Relaxed structures: Ta3Nb4CN6

The amount of O in Ta3Nb4CN6 was varied, by putting it in place of one N atom (site 3 of 6) in cells of 70, 28 and 14 atoms. In each cell the atoms and the lattice relaxed.

Ta3Nb4CN6 (I4mm), relaxed in PBEsol (our DFT code):
{"group": "I4mm", "cell": {"a": 3.091, "c": 31.025}, "sites": [["C", "2a", 0, 0, 0.7147], ["N", "2a", 0, 0, 0.1417], ["N", "2a", 0, 0, 0.287], ["N", "2a", 0, 0, 0.4328], ["N", "2a", 0, 0, 0.5744], ["N", "2a", 0, 0, 0.8531], ["N", "2a", 0, 0, 0.9965], ["Nb", "2a", 0, 0, 0.0689], ["Nb", "2a", 0, 0, 0.3613], ["Nb", "2a", 0, 0, 0.6457], ["Nb", "2a", 0, 0, 0.9239], ["Ta", "2a", 0, 0, 0.2132], ["Ta", "2a", 0, 0, 0.5042], ["Ta", "2a", 0, 0, 0.7827]]}

Ta3Nb4CN6 (I4mm), relaxed in LDA (VASP):
{"group": "I4mm", "cell": {"a": 3.078, "c": 30.834}, "sites": [["C", "2a", 0, 0, 0.7145], ["N", "2a", 0, 0, 0.1417], ["N", "2a", 0, 0, 0.287], ["N", "2a", 0, 0, 0.4326], ["N", "2a", 0, 0, 0.5742], ["N", "2a", 0, 0, 0.8534], ["N", "2a", 0, 0, 0.9966], ["Nb", "2a", 0, 0, 0.069], ["Nb", "2a", 0, 0, 0.3611], ["Nb", "2a", 0, 0, 0.6454], ["Nb", "2a", 0, 0, 0.9242], ["Ta", "2a", 0, 0, 0.2133], ["Ta", "2a", 0, 0, 0.504], ["Ta", "2a", 0, 0, 0.7829]]}

Ta3Nb4CN6 (I4mm), relaxed in vdW-DF3-opt2 (Quantum ESPRESSO):
{"group": "I4mm", "cell": {"a": 3.104, "c": 31.248}, "sites": [["C", "2a", 0, 0, 0.7148], ["N", "2a", 0, 0, 0.1416], ["N", "2a", 0, 0, 0.287], ["N", "2a", 0, 0, 0.4331], ["N", "2a", 0, 0, 0.5748], ["N", "2a", 0, 0, 0.8527], ["N", "2a", 0, 0, 0.9962], ["Nb", "2a", 0, 0, 0.0686], ["Nb", "2a", 0, 0, 0.3615], ["Nb", "2a", 0, 0, 0.6462], ["Nb", "2a", 0, 0, 0.9237], ["Ta", "2a", 0, 0, 0.2132], ["Ta", "2a", 0, 0, 0.5043], ["Ta", "2a", 0, 0, 0.7825]]}

Ta3Nb4CN6 (I4mm), relaxed in r2SCAN+SOC (our DFT code):
{"group": "I4mm", "cell": {"a": 3.097, "c": 31.52}, "sites": [["C", "2a", 0, 0, 0.7152], ["N", "2a", 0, 0, 0.1415], ["N", "2a", 0, 0, 0.2868], ["N", "2a", 0, 0, 0.434], ["N", "2a", 0, 0, 0.5758], ["N", "2a", 0, 0, 0.8512], ["N", "2a", 0, 0, 0.9955], ["Nb", "2a", 0, 0, 0.0677], ["Nb", "2a", 0, 0, 0.3622], ["Nb", "2a", 0, 0, 0.6472], ["Nb", "2a", 0, 0, 0.9232], ["Ta", "2a", 0, 0, 0.2129], ["Ta", "2a", 0, 0, 0.5049], ["Ta", "2a", 0, 0, 0.7817]]}

Ta3Nb4CN6 (I4mm), relaxed in HSE12 (our DFT code):
{"group": "I4mm", "cell": {"a": 3.077, "c": 31.308}, "sites": [["C", "2a", 0, 0, 0.7151], ["N", "2a", 0, 0, 0.1415], ["N", "2a", 0, 0, 0.2868], ["N", "2a", 0, 0, 0.4338], ["N", "2a", 0, 0, 0.5758], ["N", "2a", 0, 0, 0.8515], ["N", "2a", 0, 0, 0.9957], ["Nb", "2a", 0, 0, 0.0678], ["Nb", "2a", 0, 0, 0.3623], ["Nb", "2a", 0, 0, 0.6471], ["Nb", "2a", 0, 0, 0.9231], ["Ta", "2a", 0, 0, 0.2128], ["Ta", "2a", 0, 0, 0.5049], ["Ta", "2a", 0, 0, 0.7819]]}

Ta3Nb4CN6 (I4mm), relaxed in HSE06 (our DFT code):
{"group": "I4mm", "cell": {"a": 3.083, "c": 31.303}, "sites": [["C", "2a", 0, 0, 0.715], ["N", "2a", 0, 0, 0.1415], ["N", "2a", 0, 0, 0.2868], ["N", "2a", 0, 0, 0.4336], ["N", "2a", 0, 0, 0.5755], ["N", "2a", 0, 0, 0.8517], ["N", "2a", 0, 0, 0.9958], ["Nb", "2a", 0, 0, 0.068], ["Nb", "2a", 0, 0, 0.3622], ["Nb", "2a", 0, 0, 0.6469], ["Nb", "2a", 0, 0, 0.9232], ["Ta", "2a", 0, 0, 0.2129], ["Ta", "2a", 0, 0, 0.5048], ["Ta", "2a", 0, 0, 0.782]]}

Ta3Nb4CN6 (I4mm), relaxed in rev-vdW-DF2 (CP2K):
{"group": "I4mm", "cell": {"a": 3.101, "c": 31.281}, "sites": [["C", "2a", 0, 0, 0.7152], ["N", "2a", 0, 0, 0.1417], ["N", "2a", 0, 0, 0.2867], ["N", "2a", 0, 0, 0.4335], ["N", "2a", 0, 0, 0.5749], ["N", "2a", 0, 0, 0.852], ["N", "2a", 0, 0, 0.9961], ["Nb", "2a", 0, 0, 0.0684], ["Nb", "2a", 0, 0, 0.3616], ["Nb", "2a", 0, 0, 0.6466], ["Nb", "2a", 0, 0, 0.9235], ["Ta", "2a", 0, 0, 0.2132], ["Ta", "2a", 0, 0, 0.5042], ["Ta", "2a", 0, 0, 0.7825]]}

O substituting for N (site 3 of 6) in Ta3Nb4CN6 (I4mm), 3.33% O, relaxed in PBEsol (our DFT code):
{"group": "I4", "cell": {"a": 6.917, "c": 31.024}, "sites": [["C", "2a", 0, 0, 0.3151], ["C", "8c", 0.1008, 0.7007, 0.8139], ["N", "2a", 0, 0, 0.0329], ["N", "2a", 0, 0, 0.174], ["N", "2a", 0, 0, 0.453], ["N", "2a", 0, 0, 0.5962], ["N", "2a", 0, 0, 0.8875], ["N", "8c", 0.0994, 0.6997, 0.3868], ["N", "8c", 0.0997, 0.6989, 0.9529], ["N", "8c", 0.0997, 0.6992, 0.533], ["N", "8c", 0.1008, 0.7012, 0.0965], ["N", "8c", 0.1034, 0.7073, 0.6748], ["N", "8c", 0.111, 0.7066, 0.2416], ["Nb", "2a", 0, 0, 0.2462], ["Nb", "2a", 0, 0, 0.5239], ["Nb", "2a", 0, 0, 0.6663], ["Nb", "2a", 0, 0, 0.9614], ["Nb", "8c", 0.0959, 0.6948, 0.1689], ["Nb", "8c", 0.0983, 0.6771, 0.7453], ["Nb", "8c", 0.1008, 0.7005, 0.4613], ["Nb", "8c", 0.1009, 0.7006, 0.024], ["O", "2a", 0, 0, 0.7423], ["Ta", "2a", 0, 0, 0.1042], ["Ta", "2a", 0, 0, 0.383], ["Ta", "2a", 0, 0, 0.8163], ["Ta", "8c", 0.0982, 0.6982, 0.604], ["Ta", "8c", 0.0991, 0.702, 0.8827], ["Ta", "8c", 0.0999, 0.6984, 0.3137]]}

O substituting for N (site 3 of 6) in Ta3Nb4CN6 (I4mm), 3.33% O, relaxed in r2SCAN+SOC (our DFT code):
{"group": "I4", "cell": {"a": 6.933, "c": 31.483}, "sites": [["C", "2a", 0, 0, 0.3156], ["C", "8c", 0.1004, 0.7005, 0.8139], ["N", "2a", 0, 0, 0.0339], ["N", "2a", 0, 0, 0.1753], ["N", "2a", 0, 0, 0.4516], ["N", "2a", 0, 0, 0.5956], ["N", "2a", 0, 0, 0.8886], ["N", "8c", 0.0984, 0.6996, 0.3867], ["N", "8c", 0.0996, 0.6996, 0.5338], ["N", "8c", 0.1001, 0.6992, 0.9515], ["N", "8c", 0.1003, 0.7035, 0.676], ["N", "8c", 0.1005, 0.7004, 0.0956], ["N", "8c", 0.1118, 0.7084, 0.2415], ["Nb", "2a", 0, 0, 0.2476], ["Nb", "2a", 0, 0, 0.5232], ["Nb", "2a", 0, 0, 0.6664], ["Nb", "2a", 0, 0, 0.9625], ["Nb", "8c", 0.0962, 0.6756, 0.7465], ["Nb", "8c", 0.0988, 0.6991, 0.1677], ["Nb", "8c", 0.1007, 0.7, 0.4621], ["Nb", "8c", 0.1007, 0.7005, 0.0233], ["O", "2a", 0, 0, 0.7427], ["Ta", "2a", 0, 0, 0.1048], ["Ta", "2a", 0, 0, 0.382], ["Ta", "2a", 0, 0, 0.8176], ["Ta", "8c", 0.0984, 0.7047, 0.8816], ["Ta", "8c", 0.099, 0.6992, 0.6049], ["Ta", "8c", 0.1002, 0.6988, 0.3133]]}

O substituting for N (site 3 of 6) in Ta3Nb4CN6 (I4mm), 3.33% O, relaxed in HSE12 (our DFT code):
{"group": "I4", "cell": {"a": 6.895, "c": 31.236}, "sites": [["C", "2a", 0, 0, 0.3155], ["C", "8c", 0.1001, 0.7004, 0.8136], ["N", "2a", 0, 0, 0.0335], ["N", "2a", 0, 0, 0.1749], ["N", "2a", 0, 0, 0.4521], ["N", "2a", 0, 0, 0.5959], ["N", "2a", 0, 0, 0.8881], ["N", "8c", 0.0986, 0.6988, 0.3868], ["N", "8c", 0.0997, 0.6992, 0.5335], ["N", "8c", 0.1, 0.699, 0.952], ["N", "8c", 0.1006, 0.7009, 0.0959], ["N", "8c", 0.1022, 0.7058, 0.676], ["N", "8c", 0.1128, 0.711, 0.2415], ["Nb", "2a", 0, 0, 0.2474], ["Nb", "2a", 0, 0, 0.5232], ["Nb", "2a", 0, 0, 0.6666], ["Nb", "2a", 0, 0, 0.9624], ["Nb", "8c", 0.0926, 0.673, 0.746], ["Nb", "8c", 0.0971, 0.6969, 0.168], ["Nb", "8c", 0.101, 0.7, 0.4621], ["Nb", "8c", 0.1012, 0.7006, 0.0233], ["O", "2a", 0, 0, 0.7426], ["Ta", "2a", 0, 0, 0.1045], ["Ta", "2a", 0, 0, 0.3823], ["Ta", "2a", 0, 0, 0.8167], ["Ta", "8c", 0.0982, 0.699, 0.6049], ["Ta", "8c", 0.0996, 0.6994, 0.3133], ["Ta", "8c", 0.0999, 0.7045, 0.8817]]}

O substituting for N (site 3 of 6) in Ta3Nb4CN6 (I4mm), 3.33% O, relaxed in HSE06 (our DFT code):
{"group": "I4", "cell": {"a": 6.909, "c": 31.2}, "sites": [["C", "2a", 0, 0, 0.1153], ["C", "8c", 0.1004, 0.7006, 0.6137], ["N", "2a", 0, 0, 0.2523], ["N", "2a", 0, 0, 0.396], ["N", "2a", 0, 0, 0.6878], ["N", "2a", 0, 0, 0.8333], ["N", "2a", 0, 0, 0.9746], ["N", "8c", 0.0992, 0.6995, 0.1868], ["N", "8c", 0.0997, 0.6992, 0.3333], ["N", "8c", 0.0998, 0.6989, 0.7522], ["N", "8c", 0.1008, 0.7012, 0.8961], ["N", "8c", 0.103, 0.7067, 0.4757], ["N", "8c", 0.113, 0.7105, 0.0416], ["Nb", "2a", 0, 0, 0.0471], ["Nb", "2a", 0, 0, 0.3234], ["Nb", "2a", 0, 0, 0.4665], ["Nb", "2a", 0, 0, 0.7622], ["Nb", "8c", 0.0933, 0.6731, 0.5458], ["Nb", "8c", 0.0964, 0.6957, 0.9683], ["Nb", "8c", 0.101, 0.7004, 0.262], ["Nb", "8c", 0.1011, 0.7006, 0.8234], ["O", "2a", 0, 0, 0.5425], ["Ta", "2a", 0, 0, 0.1825], ["Ta", "2a", 0, 0, 0.6166], ["Ta", "2a", 0, 0, 0.9044], ["Ta", "8c", 0.098, 0.6986, 0.4047], ["Ta", "8c", 0.0992, 0.703, 0.682], ["Ta", "8c", 0.0995, 0.6989, 0.1135]]}

O substituting for N (site 3 of 6) in Ta3Nb4CN6 (I4mm), 8.33% O, relaxed in r2SCAN (our DFT code):
28
Lattice="3.0848 3.0848 0 3.085 -3.085 0 -1.5424 -1.5424 -15.9808" pbc="T T T"
N 1.543 -1.543 -15.778
N 1.542 1.542 -15.801
N 0 0 -13.853
N 3.085 0 -13.87
Nb 1.543 -1.543 -13.521
Nb 1.542 1.542 -13.519
Nb 0 0 -11.561
Nb 3.085 0 -11.636
N 1.543 -1.543 -11.264
N 1.542 1.542 -11.265
N 0 0 -9.177
N 3.085 0 -9.244
Ta 1.543 -1.543 -9.097
Ta 1.542 1.542 -9.096
Ta 3.085 0 -7.124
C 1.543 -1.543 -6.925
C 1.542 1.542 -6.924
Ta 0 0 -6.635
Nb 1.543 -1.543 -4.716
Nb 1.542 1.542 -4.715
N 0 0 -4.457
O 3.085 0 -4.262
N 1.543 -1.543 -2.426
N 1.542 1.542 -2.428
Nb 0 0 -2.125
Nb 3.085 0 -2.054
Ta 1.543 -1.543 -0.13
Ta 1.542 1.542 -0.13

O substituting for N (site 3 of 6) in Ta3Nb4CN6 (I4mm), 8.33% O, relaxed in PBEsol (our DFT code):
28
Lattice="3.0857 3.0857 0 3.0858 -3.0858 0 -1.5428 -1.5428 -15.6345" pbc="T T T"
N 1.543 -1.543 -15.475
N 1.543 1.543 -15.506
N 0 0 -13.524
N 3.086 0 -13.537
Nb 1.543 -1.543 -13.25
Nb 1.543 1.543 -13.253
Nb 0 0 -11.289
Nb 3.086 0 -11.342
N 1.543 -1.543 -11.044
N 1.543 1.543 -11.045
N 0 0 -8.96
N 3.086 0 -8.995
Ta 1.543 -1.543 -8.888
Ta 1.543 1.543 -8.889
Ta 3.086 0 -6.877
C 1.543 -1.543 -6.745
C 1.543 1.543 -6.746
Ta 0 0 -6.616
Nb 1.543 -1.543 -4.603
Nb 1.543 1.543 -4.604
N 0 0 -4.412
O 3.086 0 -4.224
N 1.543 -1.543 -2.336
N 1.543 1.543 -2.336
Nb 0 0 -2.128
Nb 3.086 0 -2.037
Ta 1.543 -1.543 -0.111
Ta 1.543 1.543 -0.109

O substituting for N (site 3 of 6) in Ta3Nb4CN6 (I4mm), 8.33% O, relaxed in r2SCAN+SOC (our DFT code):
28
Lattice="3.0845 3.0845 0 3.0847 -3.0847 0 -1.5423 -1.5423 -15.9792" pbc="T T T"
N 1.542 -1.542 -15.777
N 1.542 1.542 -15.8
N 0 0 -13.854
N 3.085 0 -13.869
Nb 1.542 -1.542 -13.52
Nb 1.542 1.542 -13.518
Nb 0 0 -11.562
Nb 3.085 0 -11.633
N 1.542 -1.542 -11.259
N 1.542 1.542 -11.26
N 0 0 -9.18
N 3.085 0 -9.241
Ta 1.542 -1.542 -9.091
Ta 1.542 1.542 -9.091
Ta 3.085 0 -7.121
C 1.542 -1.542 -6.922
C 1.542 1.542 -6.921
Ta 0 0 -6.639
Nb 1.542 -1.542 -4.716
Nb 1.542 1.542 -4.716
N 0 0 -4.46
O 3.085 0 -4.263
N 1.542 -1.542 -2.426
N 1.542 1.542 -2.428
Nb 0 0 -2.124
Nb 3.085 0 -2.053
Ta 1.542 -1.542 -0.131
Ta 1.542 1.542 -0.132

O substituting for N (site 3 of 6) in Ta3Nb4CN6 (I4mm), 8.33% O, relaxed in HSE12 (our DFT code):
28
Lattice="3.065 3.065 0 3.0653 -3.0653 0 -1.5325 -1.5325 -15.8846" pbc="T T T"
N 1.533 -1.533 -15.683
N 1.532 1.532 -15.714
N 0 0 -13.758
N 3.065 0 -13.782
Nb 1.533 -1.533 -13.433
Nb 1.532 1.532 -13.435
Nb 3.065 0 -11.572
Nb 0 0 -11.488
N 1.533 -1.533 -11.21
N 1.532 1.532 -11.213
N 3.065 0 -9.202
Ta 1.533 -1.533 -9.055
N 0 0 -9.113
Ta 1.532 1.532 -9.055
Ta 3.065 0 -7.094
C 1.533 -1.533 -6.881
C 1.532 1.532 -6.881
Ta 0 0 -6.578
Nb 1.533 -1.533 -4.679
Nb 1.532 1.532 -4.677
N 0 0 -4.42
O 3.065 0 -4.235
N 1.533 -1.533 -2.404
N 1.532 1.532 -2.412
Nb 0 0 -2.113
Nb 3.065 0 -2.041
Ta 1.533 -1.533 -0.126
Ta 1.532 1.532 -0.131

O substituting for N (site 3 of 6) in Ta3Nb4CN6 (I4mm), 8.33% O, relaxed in HSE06 (our DFT code):
28
Lattice="3.0701 3.0701 0 3.0705 -3.0705 0 -1.5351 -1.5351 -15.8803" pbc="T T T"
N 1.535 -1.535 -15.683
N 1.535 1.535 -15.709
N 0 0 -13.752
N 3.07 0 -13.775
Nb 1.535 -1.535 -13.436
Nb 1.535 1.535 -13.434
Nb 3.07 0 -11.564
Nb 0 0 -11.483
N 1.535 -1.535 -11.21
N 1.535 1.535 -11.211
N 3.07 0 -9.196
Ta 1.535 -1.535 -9.053
N 0 0 -9.111
Ta 1.535 1.535 -9.053
Ta 3.07 0 -7.084
C 1.535 -1.535 -6.878
C 1.535 1.535 -6.878
Ta 0 0 -6.589
Nb 1.535 -1.535 -4.678
Nb 1.535 1.535 -4.677
N 0 0 -4.423
O 3.07 0 -4.233
N 1.535 -1.535 -2.403
N 1.535 1.535 -2.406
Nb 0 0 -2.117
Nb 3.07 0 -2.042
Ta 1.535 -1.535 -0.12
Ta 1.535 1.535 -0.124

O substituting for N (site 3 of 6) in Ta3Nb4CN6 (I4mm), 16.7% O, relaxed in r2SCAN (our DFT code):
14
Lattice="0 -3.0687 0 -3.0687 0 0 1.5343 -1.5343 -16.3855" pbc="T T T"
N -1.534 -1.534 -16.146
N 0 -3.069 -14.183
Nb -1.534 -1.534 -13.852
Nb 0 -3.069 -11.929
N -1.534 -1.534 -11.553
N 0 -3.069 -9.495
Ta -1.534 -1.534 -9.357
Ta 0 -3.069 -7.303
C -1.534 -1.534 -7.161
Nb -1.534 -1.534 -5.071
O 0 -3.069 -4.227
N -1.534 -1.534 -2.304
Nb 0 -3.069 -2.062
Ta -1.534 -1.534 -0.054

O substituting for N (site 3 of 6) in Ta3Nb4CN6 (I4mm), 16.7% O, relaxed in PBEsol (our DFT code):
14
Lattice="0 -3.0615 0 -3.0615 0 0 1.5308 -1.5308 -16.1168" pbc="T T T"
N -1.531 -1.531 -15.89
N 0 -3.062 -13.922
Nb -1.531 -1.531 -13.633
Nb 0 -3.062 -11.7
N -1.531 -1.531 -11.407
N 0 -3.062 -9.337
Ta -1.531 -1.531 -9.227
Ta 0 -3.062 -7.168
C -1.531 -1.531 -7.041
Nb -1.531 -1.531 -4.95
O 0 -3.062 -4.184
N -1.531 -1.531 -2.29
Nb 0 -3.062 -2.033
Ta -1.531 -1.531 -0.036

O substituting for N (site 3 of 6) in Ta3Nb4CN6 (I4mm), 16.7% O, relaxed in LDA (VASP):
14
Lattice="0 -3.056 0 -3.056 0 0 1.528 -1.528 -15.8412" pbc="T T T"
N -1.528 -1.528 -15.64
N 0 -3.056 -13.686
Nb -1.528 -1.528 -13.415
Nb 0 -3.056 -11.483
N -1.528 -1.528 -11.215
N 0 -3.056 -9.138
Ta -1.528 -1.528 -9.052
Ta 0 -3.056 -6.998
C -1.528 -1.528 -6.883
Nb -1.528 -1.528 -4.787
O 0 -3.056 -4.173
N -1.528 -1.528 -2.325
Nb 0 -3.056 -2.03
Ta -1.528 -1.528 -0.062

O substituting for N (site 3 of 6) in Ta3Nb4CN6 (I4mm), 16.7% O, relaxed in vdW-DF3-opt2 (Quantum ESPRESSO):
14
Lattice="0 -3.0744 0 -3.0744 0 0 1.5372 -1.5372 -16.2274" pbc="T T T"
N -1.537 -1.537 -15.997
N 0 -3.074 -14.025
Nb -1.537 -1.537 -13.724
Nb 0 -3.074 -11.786
N -1.537 -1.537 -11.474
N 0 -3.074 -9.402
Ta -1.537 -1.537 -9.283
Ta 0 -3.074 -7.216
C -1.537 -1.537 -7.089
Nb -1.537 -1.537 -4.99
O 0 -3.074 -4.209
N -1.537 -1.537 -2.307
Nb 0 -3.074 -2.048
Ta -1.537 -1.537 -0.043

O substituting for N (site 3 of 6) in Ta3Nb4CN6 (I4mm), 16.7% O, relaxed in r2SCAN+SOC (our DFT code):
14
Lattice="0 -3.0672 0 -3.0672 0 0 1.5336 -1.5336 -16.4019" pbc="T T T"
N -1.534 -1.534 -16.159
N 0 -3.067 -14.199
Nb -1.534 -1.534 -13.867
Nb 0 -3.067 -11.944
N -1.534 -1.534 -11.563
N 0 -3.067 -9.511
Ta -1.534 -1.534 -9.367
Ta 0 -3.067 -7.316
C -1.534 -1.534 -7.168
Nb -1.534 -1.534 -5.079
O 0 -3.067 -4.226
N -1.534 -1.534 -2.301
Nb 0 -3.067 -2.061
Ta -1.534 -1.534 -0.053

O substituting for N (site 3 of 6) in Ta3Nb4CN6 (I4mm), 16.7% O, relaxed in HSE12 (our DFT code):
14
Lattice="0 -3.0508 0 -3.0508 0 0 1.5254 -1.5254 -16.2948" pbc="T T T"
N -1.525 -1.525 -16.055
N 0 -3.051 -14.087
Nb -1.525 -1.525 -13.765
Nb 0 -3.051 -11.859
N -1.525 -1.525 -11.508
N 0 -3.051 -9.453
Ta -1.525 -1.525 -9.323
Ta 0 -3.051 -7.277
C -1.525 -1.525 -7.135
Nb -1.525 -1.525 -5.063
O 0 -3.051 -4.193
N -1.525 -1.525 -2.266
Nb 0 -3.051 -2.042
Ta -1.525 -1.525 -0.036

O substituting for N (site 3 of 6) in Ta3Nb4CN6 (I4mm), 16.7% O, relaxed in HSE06 (our DFT code):
14
Lattice="0 -3.0557 0 -3.0557 0 0 1.5278 -1.5278 -16.2982" pbc="T T T"
N -1.528 -1.528 -16.059
N 0 -3.056 -14.088
Nb -1.528 -1.528 -13.77
Nb 0 -3.056 -11.86
N -1.528 -1.528 -11.513
N 0 -3.056 -9.454
Ta -1.528 -1.528 -9.327
Ta 0 -3.056 -7.276
C -1.528 -1.528 -7.136
Nb -1.528 -1.528 -5.059
O 0 -3.056 -4.199
N -1.528 -1.528 -2.269
Nb 0 -3.056 -2.043
Ta -1.528 -1.528 -0.035

O substituting for N (site 3 of 6) in Ta3Nb4CN6 (I4mm), 16.7% O, relaxed in rev-vdW-DF2 (CP2K):
14
Lattice="0 -3.0709 0 -3.0709 0 0 1.5354 -1.5354 -16.2774" pbc="T T T"
N -1.535 -1.535 -16.042
N 0 -3.071 -14.08
Nb -1.535 -1.535 -13.762
Nb 0 -3.071 -11.83
N -1.535 -1.535 -11.491
N 0 -3.071 -9.429
Ta -1.535 -1.535 -9.318
Ta 0 -3.071 -7.247
C -1.535 -1.535 -7.132
Nb -1.535 -1.535 -5.024
O 0 -3.071 -4.213
N -1.535 -1.535 -2.295
Nb 0 -3.071 -2.047
Ta -1.535 -1.535 -0.031
